Relaxed structures from a DFT study of N on O's site in TiO2 (P42/mnm)

They can include metastable forms and reference structures, such as a clean host or a free molecule. Learned potentials proposed many of the starting structures, and made any amorphous part.

A periodic cell (NO127Ti64, charge -1), relaxed in r2SCAN:
192
Lattice="-9.1927 -9.1927 0 9.1927 -9.1927 0 0 -9.1927 11.8124" pbc="T T T"
O -1.388 -15.198 0.001
Ti 0.008 -13.799 0.002
O -3.198 -12.392 0.001
O 1.398 -12.389 0.001
O -6.003 -10.583 0.001
O -1.397 -10.592 0.001
O 3.198 -10.593 0.001
Ti -4.597 -9.196 0.001
Ti 0.001 -9.194 0.002
Ti 4.596 -9.195 0.001
Ti -9.141 -9.142 0.003
N -7.797 -7.798 -0.001
O -3.195 -7.796 0.001
O 1.398 -7.796 0.001
O 5.99 -7.793 0.001
O -5.982 -5.984 0.001
O -1.399 -5.996 0.001
O 3.199 -5.996 0.002
Ti -4.599 -4.6 0.002
Ti -0.001 -4.598 0.002
Ti 4.597 -4.597 0.001
O -3.206 -3.207 0.001
O 1.4 -3.204 0.001
O -1.417 -1.418 0.002
Ti 2.273 -16.12 1.429
O -0.924 -17.5 1.494
Ti -2.294 -16.096 1.479
O -3.694 -14.69 1.476
O 0.901 -14.668 1.489
O -5.495 -12.888 1.476
O -0.903 -12.889 1.475
O 3.695 -12.889 1.481
Ti -6.904 -11.487 1.479
Ti -2.296 -11.494 1.48
Ti 2.299 -11.495 1.479
Ti 6.9 -11.485 1.464
O -8.306 -10.117 1.494
O -3.695 -10.097 1.476
O 0.901 -10.094 1.477
O 5.492 -10.092 1.479
O -5.475 -8.292 1.489
O -0.9 -8.293 1.477
O 3.695 -8.294 1.477
Ti -2.301 -6.895 1.478
Ti 2.299 -6.895 1.482
O -3.695 -5.499 1.481
O 0.9 -5.499 1.477
O -0.899 -3.702 1.479
Ti -0.005 -18.388 2.954
O -3.204 -16.984 2.957
O 1.391 -16.993 2.968
O -1.398 -15.188 2.955
O 3.211 -15.173 2.992
Ti -4.597 -13.789 2.95
Ti 0.001 -13.79 2.952
Ti 4.582 -13.804 2.957
O -7.791 -12.397 2.957
O -3.197 -12.391 2.955
O 1.397 -12.387 2.958
O 5.992 -12.393 2.957
O -5.994 -10.593 2.954
O -1.396 -10.591 2.953
O 3.197 -10.591 2.954
O 7.789 -10.597 2.959
Ti -4.597 -9.191 2.953
Ti 0.001 -9.193 2.956
Ti 4.596 -9.194 2.955
O -3.194 -7.796 2.958
O 1.398 -7.796 2.953
O -1.397 -5.997 2.954
O 3.199 -5.996 2.954
Ti -0.001 -4.597 2.956
O 0.897 -19.291 4.434
O -0.906 -17.489 4.435
O 3.697 -17.489 4.433
Ti -2.298 -16.087 4.431
Ti 2.304 -16.079 4.404
O -3.694 -14.688 4.428
O 0.896 -14.687 4.433
O 5.505 -14.686 4.439
O -5.495 -12.888 4.428
O -0.9 -12.887 4.434
O 3.7 -12.882 4.439
O 8.293 -12.893 4.431
Ti -6.895 -11.49 4.43
Ti -2.295 -11.488 4.439
Ti 2.301 -11.492 4.432
Ti 6.885 -11.501 4.417
O -3.694 -10.093 4.434
O 0.9 -10.094 4.43
O 5.493 -10.093 4.43
O -0.9 -8.294 4.43
O 3.695 -8.296 4.431
Ti -2.299 -6.893 4.432
Ti 2.296 -6.898 4.444
O 0.899 -5.499 4.431
O -1.399 -19.785 5.905
Ti -4.596 -18.386 5.909
Ti 0.002 -18.384 5.906
O -3.199 -16.986 5.907
O 1.396 -16.989 5.911
O 5.993 -16.986 5.908
O -5.992 -15.187 5.902
O -1.396 -15.189 5.906
O 3.199 -15.187 5.912
Ti -9.192 -13.79 5.91
Ti -4.597 -13.791 5.905
Ti 0 -13.789 5.906
Ti 4.595 -13.791 5.91
O -7.793 -12.393 5.906
O -3.198 -12.392 5.903
O 1.4 -12.393 5.907
O 5.994 -12.392 5.911
O -5.995 -10.59 5.906
O -1.398 -10.593 5.91
O 3.197 -10.59 5.909
Ti -4.596 -9.192 5.905
Ti 0.002 -9.191 5.91
O 1.398 -7.797 5.904
O -1.396 -5.997 5.909
O -0.899 -22.08 7.381
Ti -2.294 -20.681 7.376
Ti 2.301 -20.686 7.383
O -3.693 -19.286 7.38
O 0.9 -19.287 7.385
O -5.493 -17.49 7.382
O -0.901 -17.487 7.385
O 3.695 -17.488 7.384
Ti -6.886 -16.081 7.411
Ti -2.299 -16.086 7.383
Ti 2.295 -16.091 7.37
Ti 6.897 -16.09 7.385
O -8.295 -14.688 7.381
O -3.688 -14.686 7.377
O 0.898 -14.691 7.384
O 5.498 -14.689 7.386
O -5.492 -12.882 7.376
O -0.9 -12.893 7.385
O 3.698 -12.888 7.387
Ti -2.306 -11.5 7.398
Ti 2.299 -11.491 7.384
O -3.699 -10.093 7.384
O 0.898 -10.1 7.38
O -0.905 -8.297 7.381
O -7.799 -16.994 8.846
O -5.979 -15.175 8.822
Ti 0.002 -22.984 8.865
O -3.198 -21.584 8.859
O 1.397 -21.58 8.857
O -1.397 -19.784 8.862
O 3.198 -19.784 8.861
Ti -4.596 -18.385 8.862
Ti 0.001 -18.386 8.86
Ti 4.597 -18.387 8.859
O -3.193 -16.989 8.857
O 1.397 -16.988 8.862
O 5.989 -16.985 8.858
O -1.397 -15.189 8.861
O 3.198 -15.188 8.861
O 7.795 -15.189 8.861
Ti -4.608 -13.802 8.86
Ti -0.001 -13.79 8.86
Ti 4.597 -13.791 8.864
O -3.2 -12.394 8.858
O 1.401 -12.398 8.857
O -1.403 -10.597 8.856
O 3.199 -10.593 8.86
Ti 0.001 -9.196 8.864
O 0.903 -23.861 10.325
O -0.903 -22.082 10.339
O 3.695 -22.082 10.335
Ti -2.296 -20.688 10.335
Ti 2.299 -20.688 10.337
O -3.695 -19.29 10.339
O 0.901 -19.287 10.337
O 5.493 -19.285 10.336
O -5.474 -17.485 10.325
O -0.9 -17.486 10.338
O 3.695 -17.487 10.337
O 8.27 -17.5 10.321
Ti -2.301 -16.088 10.337
Ti 2.299 -16.087 10.333
Ti 6.9 -16.098 10.336
O -3.695 -14.691 10.335
O 0.9 -14.691 10.338
O 5.498 -14.69 10.338
O -0.898 -12.894 10.336
O 3.697 -12.888 10.338
Ti 2.29 -11.489 10.335
O 0.886 -10.117 10.321
Ti -6.915 -16.116 10.384
Ti -2.29 -11.485 10.351

A periodic cell (NO127Ti64, charge +1), relaxed in r2SCAN:
192
Lattice="-9.1927 -9.1927 0 9.1927 -9.1927 0 0 -9.1927 11.8124" pbc="T T T"
Ti -0.05 -18.305 0.015
O 1.4 -12.465 0.015
O -3.182 -12.417 0.002
O 6.014 -12.374 0.006
O -5.968 -10.608 0.009
O -1.385 -10.632 0.003
O 3.174 -10.604 0
O 7.778 -10.552 0.006
Ti -0.002 -9.208 0.006
Ti 4.57 -9.195 0.015
O 1.383 -7.796 0.004
O 5.967 -7.804 0.004
O -1.4 -5.998 0.008
O 3.181 -5.994 0.006
Ti -0.004 -4.591 0.029
Ti 4.563 -4.585 0.004
O 1.376 -3.168 -0.001
N 1.165 -16.591 0.138
O 0.824 -15.378 0.859
O -0.946 -17.472 1.515
Ti -2.323 -16.052 1.459
Ti 2.554 -16.111 1.504
O -3.724 -14.688 1.482
O -0.814 -12.994 1.473
O -5.51 -12.88 1.482
O 3.714 -12.875 1.469
Ti -6.916 -11.46 1.475
Ti -2.269 -11.537 1.474
Ti 2.29 -11.516 1.48
Ti 6.914 -11.449 1.485
O -3.662 -10.127 1.482
O 0.894 -10.111 1.478
O 5.479 -10.09 1.484
O -8.276 -10.035 1.455
O -5.469 -8.357 1.452
O -0.913 -8.312 1.478
O 3.674 -8.299 1.481
Ti -2.296 -6.896 1.481
Ti 2.286 -6.898 1.478
O -3.692 -5.494 1.499
O 0.897 -5.489 1.481
O -0.908 -3.686 1.481
O -1.395 -15.171 2.947
O 1.391 -12.465 2.939
O -7.809 -12.372 2.948
O -3.21 -7.804 2.947
Ti 0.037 -18.33 2.957
O -3.224 -16.973 2.959
O 1.443 -16.982 2.965
O 3.148 -15.092 2.987
Ti -4.616 -13.783 2.956
Ti 4.622 -13.74 2.962
O -3.174 -12.415 2.953
O 5.996 -12.366 2.956
O -5.993 -10.583 2.955
O -1.383 -10.632 2.952
O 3.174 -10.603 2.956
O 7.807 -10.578 2.959
Ti -4.585 -9.213 2.973
Ti -0.003 -9.205 2.954
Ti 4.584 -9.184 2.954
O 1.385 -7.797 2.952
O -1.4 -6 2.952
O 3.189 -5.996 2.953
Ti -0.004 -4.59 2.952
Ti -0.14 -13.683 3.137
O 0.895 -19.273 4.438
O -0.898 -17.466 4.429
O 3.702 -17.471 4.417
Ti -2.317 -16.093 4.425
Ti 2.257 -16.074 4.44
O -3.698 -14.681 4.432
O 0.853 -14.684 4.434
O 5.485 -14.686 4.427
O -5.501 -12.879 4.429
O 3.703 -12.865 4.442
O 8.281 -12.88 4.418
Ti -6.908 -11.481 4.429
Ti 2.292 -11.499 4.434
Ti 6.899 -11.464 4.425
Ti -2.363 -11.434 4.443
O -3.711 -10.09 4.436
O 0.889 -10.109 4.431
O 5.485 -10.087 4.428
O -0.912 -8.303 4.425
O 3.681 -8.297 4.433
Ti -2.31 -6.897 4.428
Ti 2.29 -6.893 4.423
O 0.895 -5.49 4.418
O -0.93 -12.867 4.5
O 1.393 -21.579 5.899
O -1.411 -19.767 5.908
O 3.191 -19.769 5.9
Ti -0.014 -18.383 5.913
Ti 4.554 -18.352 5.933
O -3.206 -16.988 5.904
O 1.383 -16.967 5.914
O 5.979 -16.989 5.9
O -5.998 -15.183 5.898
O -1.402 -15.189 5.92
O 3.183 -15.178 5.92
Ti -4.598 -13.785 5.905
Ti 4.588 -13.787 5.911
Ti 9.173 -13.773 5.876
O -3.202 -12.377 5.91
O 1.388 -12.404 5.915
O 5.988 -12.381 5.902
O -1.412 -10.581 5.905
O 3.181 -10.592 5.906
Ti -0.006 -9.19 5.909
Ti 4.589 -9.201 5.896
O 1.392 -7.792 5.9
O -1.41 -5.994 5.892
Ti 0.026 -13.835 6.019
O -0.911 -22.074 7.347
O -8.301 -14.693 7.344
Ti -2.311 -20.693 7.375
Ti 2.29 -20.683 7.379
O -3.713 -19.281 7.389
O 0.898 -19.274 7.38
O -5.503 -17.48 7.378
O -0.915 -17.49 7.396
O 3.675 -17.49 7.392
Ti -6.904 -16.078 7.366
Ti -2.306 -16.086 7.384
Ti 2.311 -16.093 7.396
Ti 6.884 -16.08 7.375
O -3.696 -14.68 7.381
O 0.902 -14.688 7.428
O 5.482 -14.681 7.382
O -5.493 -12.874 7.375
O -0.907 -12.89 7.399
O 3.678 -12.882 7.387
Ti -2.302 -11.472 7.389
Ti 2.279 -11.492 7.388
O -3.708 -10.083 7.382
O 0.891 -10.084 7.385
O -0.902 -8.283 7.385
Ti 0.007 -23.011 8.801
O 1.387 -21.573 8.84
Ti -4.623 -18.365 8.834
O 5.957 -16.985 8.834
O -5.99 -15.16 8.84
O 7.766 -15.184 8.844
O -3.204 -21.587 8.859
O -1.399 -19.8 8.861
O 3.19 -19.79 8.868
Ti -0.007 -18.39 8.866
Ti 4.595 -18.401 8.883
O -7.785 -16.97 8.851
O -3.223 -16.979 8.87
O 1.387 -16.988 8.868
O -1.396 -15.191 8.865
O 3.183 -15.188 8.866
Ti -4.587 -13.77 8.855
Ti -0.023 -13.767 8.918
Ti 4.577 -13.782 8.863
O -3.199 -12.365 8.862
O 1.367 -12.358 8.886
O -1.377 -10.589 8.869
O 3.19 -10.581 8.857
Ti 0.005 -9.166 8.867
O 0.915 -23.855 10.234
O -0.905 -22.108 10.3
O 3.702 -22.076 10.337
Ti -2.302 -20.69 10.323
Ti 2.29 -20.701 10.33
O -3.685 -19.296 10.315
O 0.892 -19.303 10.343
O 5.486 -19.283 10.342
O -0.912 -17.5 10.343
O 3.68 -17.489 10.341
O 8.243 -17.479 10.307
Ti -6.835 -16.081 10.312
Ti -2.298 -16.085 10.335
Ti 2.285 -16.094 10.341
Ti 6.839 -16.086 10.323
O -3.666 -14.663 10.322
O 5.446 -14.692 10.327
O 3.68 -12.872 10.34
Ti -2.302 -11.466 10.344
Ti 2.291 -11.455 10.345
O -5.54 -17.519 10.369
O 0.892 -14.677 10.351
O -0.915 -12.884 10.358
O 0.952 -9.972 10.398
Ti -0.031 -22.985 11.702
O -1.506 -24.345 11.767
Ti -4.515 -18.455 11.797
O -3.208 -16.994 11.81
O -5.889 -15.195 11.791
Ti -4.554 -13.769 11.81

A periodic cell (NO127Ti64, charge +3), relaxed in r2SCAN:
192
Lattice="-9.1927 -9.1927 0 9.1927 -9.1927 0 0 -9.1927 11.8124" pbc="T T T"
O 3.132 -15.258 0.015
O 1.397 -12.43 0.018
O -5.977 -10.601 0.007
O -1.4 -10.596 0.001
O 3.192 -10.597 0.001
O 7.759 -10.57 0.018
Ti -0.003 -9.197 0.017
Ti 4.589 -9.204 0.015
O -3.209 -7.798 0.007
O 1.4 -7.798 0.006
O 6.066 -7.835 0.042
O -1.412 -5.987 0.01
O 3.188 -5.979 0.01
Ti -4.594 -4.605 0.016
Ti -0.004 -4.592 0.015
O -3.203 -3.215 0.002
O 1.382 -3.171 0.004
N 0.658 -16.387 0.802
O 0.739 -15.035 1.274
O -0.452 -17.086 1.385
O -8.278 -10.019 1.439
Ti -2.377 -15.948 1.458
O -3.725 -14.677 1.477
O -5.502 -12.876 1.484
O -0.853 -12.904 1.484
O 3.705 -12.895 1.478
Ti -6.884 -11.486 1.48
Ti -2.301 -11.477 1.47
Ti 2.293 -11.507 1.495
Ti 6.852 -11.528 1.532
O -3.688 -10.1 1.483
O 0.893 -10.105 1.482
O 5.472 -10.125 1.479
O -5.505 -8.333 1.476
O -0.903 -8.298 1.482
O 3.711 -8.279 1.479
Ti -2.294 -6.896 1.488
Ti 2.291 -6.896 1.461
O -3.729 -5.518 1.493
O 0.896 -5.487 1.479
O -0.91 -3.684 1.479
Ti 2.489 -16.108 1.621
O -3.118 -17.029 2.901
O 1.41 -12.459 2.933
O 7.805 -10.527 2.909
Ti 4.598 -9.191 2.949
O 1.401 -7.796 2.949
O 3.193 -5.979 2.941
Ti 0.004 -4.588 2.949
O -1.433 -15.144 2.969
O 3.163 -15.114 3.037
Ti -4.613 -13.774 2.982
Ti 4.622 -13.762 2.974
O -7.801 -12.367 2.953
O -3.191 -12.406 2.951
O 6.008 -12.381 2.981
O -5.998 -10.577 2.967
O -1.403 -10.601 2.958
O 3.186 -10.596 2.958
Ti -4.575 -9.214 2.99
Ti -0.006 -9.198 2.951
O -3.201 -7.801 2.956
O -1.407 -5.986 2.955
Ti 0.144 -18.434 3.061
O 1.502 -17.044 3.088
Ti -0.1 -13.742 3.067
O -0.863 -17.48 4.419
Ti -2.286 -16.132 4.43
O -3.711 -14.709 4.425
O 0.873 -14.697 4.442
O 5.491 -14.685 4.437
O -5.485 -12.887 4.441
O 3.71 -12.87 4.444
O 8.302 -12.854 4.421
Ti -6.857 -11.521 4.448
Ti -2.352 -11.481 4.418
Ti 2.296 -11.506 4.438
O -3.698 -10.106 4.442
O 0.891 -10.11 4.425
O 5.503 -10.086 4.426
O -0.899 -8.296 4.43
O 3.715 -8.275 4.414
Ti -2.299 -6.895 4.437
Ti 2.312 -6.876 4.379
O 0.899 -5.485 4.42
O 0.915 -19.296 4.479
O 3.738 -17.466 4.455
Ti 2.288 -16.07 4.516
O -0.902 -12.883 4.45
Ti 6.942 -11.427 4.461
O -1.399 -19.751 5.923
Ti 4.577 -18.361 5.937
O -3.191 -16.994 5.908
O -6 -15.185 5.9
O -1.401 -15.194 5.911
O 7.792 -15.176 5.9
Ti -4.563 -13.816 5.927
Ti 4.601 -13.761 5.908
Ti 9.18 -13.768 5.88
O -7.785 -12.39 5.912
O -3.185 -12.393 5.915
O 1.395 -12.396 5.916
O 6.008 -12.365 5.894
O -5.987 -10.589 5.915
O -1.394 -10.587 5.894
O 3.187 -10.586 5.898
Ti 0.004 -9.213 5.878
Ti 4.596 -9.205 5.897
O -3.188 -7.796 5.917
O 1.396 -7.801 5.87
Ti -0.009 -18.346 5.984
O 1.398 -16.977 5.955
O 3.21 -15.171 5.964
Ti 0.022 -13.826 5.98
Ti -6.938 -16.122 7.286
O -0.904 -22.071 7.371
Ti -2.318 -20.682 7.398
Ti 2.303 -20.685 7.393
O -3.717 -19.275 7.393
O 0.9 -19.278 7.398
O -5.513 -17.475 7.369
O -0.901 -17.475 7.412
O 3.698 -17.488 7.406
Ti -2.302 -16.079 7.393
Ti 2.319 -16.085 7.433
Ti 6.888 -16.067 7.381
O -8.298 -14.692 7.356
O -3.693 -14.685 7.397
O 0.898 -14.688 7.418
O 5.508 -14.671 7.388
O -5.48 -12.884 7.384
O -0.902 -12.885 7.394
O 3.699 -12.874 7.391
Ti 2.291 -11.489 7.392
Ti -2.257 -11.441 7.356
O -3.683 -10.091 7.397
O 0.903 -10.072 7.389
O -0.887 -8.279 7.377
Ti 0.012 -22.998 8.804
Ti -4.638 -18.345 8.843
O -5.979 -15.153 8.805
Ti 4.609 -13.797 8.847
Ti -0.006 -9.127 8.82
O -3.207 -21.572 8.864
O 1.405 -21.588 8.856
O -1.411 -19.77 8.862
O 3.204 -19.789 8.88
Ti 0.004 -18.394 8.902
Ti 4.612 -18.388 8.881
O -3.22 -16.977 8.867
O 1.404 -16.99 8.887
O 5.997 -16.986 8.856
O -7.785 -16.945 8.868
O -1.409 -15.181 8.872
O 3.198 -15.176 8.879
O 7.795 -15.185 8.859
Ti -0.014 -13.773 8.9
Ti -4.558 -13.722 8.865
O -3.192 -12.379 8.855
O 1.382 -12.365 8.878
O -1.383 -10.582 8.882
O 3.189 -10.578 8.863
Ti -6.806 -15.921 10.184
O 0.89 -23.875 10.322
O -0.91 -22.052 10.28
O 3.683 -22.104 10.347
Ti 2.302 -20.686 10.341
Ti -2.334 -20.641 10.329
O -3.711 -19.268 10.325
O 5.501 -19.294 10.349
Ti -2.303 -16.084 10.344
Ti 6.887 -16.085 10.337
O -3.717 -14.695 10.34
O 0.895 -14.679 10.349
O 5.46 -14.697 10.338
O 3.693 -12.873 10.332
Ti -2.338 -11.515 10.304
Ti 2.32 -11.489 10.342
O 0.891 -19.301 10.351
O -5.564 -17.477 10.368
O -0.904 -17.487 10.35
O 3.718 -17.473 10.355
O 8.32 -17.462 10.352
Ti 2.3 -16.087 10.351
O -0.913 -12.873 10.354
O 0.952 -10.009 10.374
Ti -0.086 -22.872 11.719
Ti -0.098 -9.371 11.741
O -1.495 -24.28 11.77
O -3.194 -21.588 11.811
Ti -4.579 -18.388 11.791
Ti 4.564 -13.749 11.787

A periodic cell (NO127Ti64, atomic moments summing to 0.7 μB), relaxed in r2SCAN:
192
Lattice="-9.1927 -9.1927 0 9.1927 -9.1927 0 0 -9.1927 11.8124" pbc="T T T"
O -1.396 -15.186 0.002
Ti -4.595 -13.787 0.001
Ti 0.006 -13.791 0.006
O -3.195 -12.389 0.002
O 1.403 -12.394 0.001
O -5.989 -10.59 0.002
O -1.396 -10.591 0.003
O 3.2 -10.591 0.002
Ti -4.575 -9.208 -0.001
Ti 0.002 -9.191 0.002
Ti 4.598 -9.193 0.002
Ti 9.16 -9.223 0.003
N -7.805 -7.805 0.001
O -3.199 -7.796 0.002
O 1.4 -7.794 0.002
O 5.995 -7.794 0.003
O -5.969 -5.971 0.003
O -1.397 -5.995 0.002
O 3.201 -5.994 0.003
Ti -4.576 -4.579 0
Ti 0.002 -4.596 0.001
O -3.196 -3.198 0
O 1.401 -3.198 0.001
O -1.417 -1.42 0.002
O -0.904 -17.487 1.48
Ti -2.298 -16.086 1.478
Ti 2.348 -16.064 1.493
O -3.693 -14.687 1.476
O 0.907 -14.701 1.469
O -5.494 -12.887 1.477
O -0.894 -12.891 1.48
O 3.704 -12.884 1.481
Ti -6.894 -11.488 1.478
Ti -2.289 -11.495 1.479
Ti 2.303 -11.493 1.478
Ti 6.895 -11.493 1.488
O -8.292 -10.099 1.478
O -3.695 -10.09 1.479
O 0.903 -10.094 1.477
O 5.497 -10.094 1.478
O -5.506 -8.289 1.468
O -0.899 -8.293 1.478
O 3.698 -8.293 1.478
Ti -2.297 -6.893 1.479
Ti 2.3 -6.894 1.478
O -3.69 -5.492 1.481
O 0.902 -5.496 1.477
O -0.899 -3.698 1.478
Ti 0.02 -18.368 2.958
O -3.197 -16.986 2.954
O 1.408 -16.983 2.97
O -1.392 -15.188 2.954
O 3.217 -15.169 3
Ti -4.595 -13.786 2.951
Ti 0.005 -13.794 2.957
Ti 4.604 -13.783 2.96
O -7.79 -12.39 2.954
O -3.194 -12.389 2.951
O 1.405 -12.399 2.953
O 6 -12.389 2.963
O -5.993 -10.586 2.954
O -1.395 -10.592 2.954
O 3.199 -10.59 2.955
O 7.801 -10.588 2.954
Ti -4.595 -9.195 2.962
Ti 0.003 -9.192 2.953
Ti 4.598 -9.193 2.953
O -3.205 -7.792 2.953
O 1.401 -7.793 2.953
O -1.395 -5.997 2.954
O 3.201 -5.993 2.951
Ti 0.003 -4.596 2.954
O 0.904 -19.286 4.435
O -0.896 -17.485 4.432
O 3.702 -17.489 4.434
Ti -2.296 -16.086 4.43
Ti 2.302 -16.085 4.442
O -3.69 -14.686 4.426
O 0.9 -14.688 4.435
O 5.508 -14.682 4.439
O -5.491 -12.884 4.427
O -0.896 -12.891 4.428
O 3.707 -12.879 4.439
O 8.296 -12.887 4.43
Ti -6.893 -11.49 4.432
Ti -2.295 -11.493 4.431
Ti 2.302 -11.491 4.431
Ti 6.906 -11.482 4.431
O -3.696 -10.091 4.429
O 0.902 -10.094 4.428
O 5.501 -10.091 4.429
O -0.901 -8.293 4.428
O 3.698 -8.293 4.429
Ti -2.297 -6.893 4.432
Ti 2.303 -6.891 4.429
O 0.902 -5.495 4.43
O -1.393 -19.782 5.913
Ti 0.005 -18.384 5.91
Ti 4.599 -18.385 5.914
O -3.195 -16.986 5.906
O 1.402 -16.987 5.917
O -5.989 -15.183 5.898
O -1.395 -15.188 5.907
O 3.204 -15.184 5.919
Ti -9.192 -13.787 5.905
Ti -4.591 -13.787 5.902
Ti 0.001 -13.788 5.911
Ti 4.603 -13.785 5.912
O -7.792 -12.39 5.907
O -3.191 -12.386 5.906
O 1.401 -12.39 5.908
O 6.002 -12.386 5.91
O -5.993 -10.589 5.908
O -1.395 -10.589 5.902
O 3.2 -10.59 5.909
Ti 0.002 -9.191 5.904
Ti 4.6 -9.193 5.902
O -3.196 -7.794 5.907
O 1.399 -7.794 5.898
O -1.395 -5.996 5.908
O -0.898 -22.083 7.387
Ti -2.296 -20.684 7.387
Ti 2.303 -20.684 7.385
O -3.696 -19.282 7.386
O 0.903 -19.286 7.387
O -5.492 -17.489 7.38
O -0.899 -17.486 7.386
O 3.699 -17.485 7.387
Ti -6.897 -16.088 7.376
Ti -2.297 -16.086 7.383
Ti 2.303 -16.085 7.389
Ti 6.898 -16.089 7.385
O -8.294 -14.688 7.38
O -3.684 -14.682 7.375
O 0.903 -14.688 7.386
O 5.503 -14.686 7.388
O -5.486 -12.879 7.375
O -0.896 -12.887 7.385
O 3.701 -12.885 7.388
Ti -2.286 -11.482 7.385
Ti 2.3 -11.49 7.384
O -3.692 -10.09 7.385
O 0.903 -10.091 7.38
O -0.897 -8.291 7.379
O -7.785 -16.982 8.845
O -5.977 -15.171 8.816
Ti 0.003 -22.985 8.858
O -3.194 -21.581 8.865
O 1.404 -21.59 8.862
O -1.395 -19.784 8.863
O 3.199 -19.783 8.861
Ti -4.597 -18.383 8.853
Ti 0.002 -18.384 8.863
Ti 4.598 -18.385 8.863
O -3.203 -16.983 8.861
O 1.401 -16.986 8.864
O 5.995 -16.985 8.86
O -1.395 -15.19 8.862
O 3.202 -15.186 8.865
O 7.8 -15.189 8.862
Ti -4.588 -13.784 8.853
Ti 0.003 -13.789 8.861
Ti 4.6 -13.789 8.862
O -3.194 -12.388 8.852
O 1.402 -12.39 8.861
O -1.392 -10.587 8.86
O 3.2 -10.586 8.861
Ti 0.024 -9.175 8.86
O 0.907 -23.893 10.345
O -0.894 -22.084 10.335
O 3.702 -22.078 10.332
Ti -2.288 -20.688 10.339
Ti 2.302 -20.685 10.338
O -3.695 -19.282 10.336
O 0.902 -19.286 10.338
O 5.497 -19.286 10.338
O -5.504 -17.481 10.347
O -0.9 -17.485 10.338
O 3.698 -17.485 10.339
O 8.286 -17.488 10.336
Ti -6.844 -16.052 10.331
Ti -2.298 -16.085 10.337
Ti 2.301 -16.087 10.34
Ti 6.898 -16.09 10.338
O -3.691 -14.686 10.332
O 0.903 -14.688 10.338
O 5.5 -14.687 10.338
O -0.899 -12.89 10.337
O 3.7 -12.887 10.337
Ti -2.297 -11.492 10.326
Ti 2.3 -11.49 10.338
O 0.901 -10.099 10.335
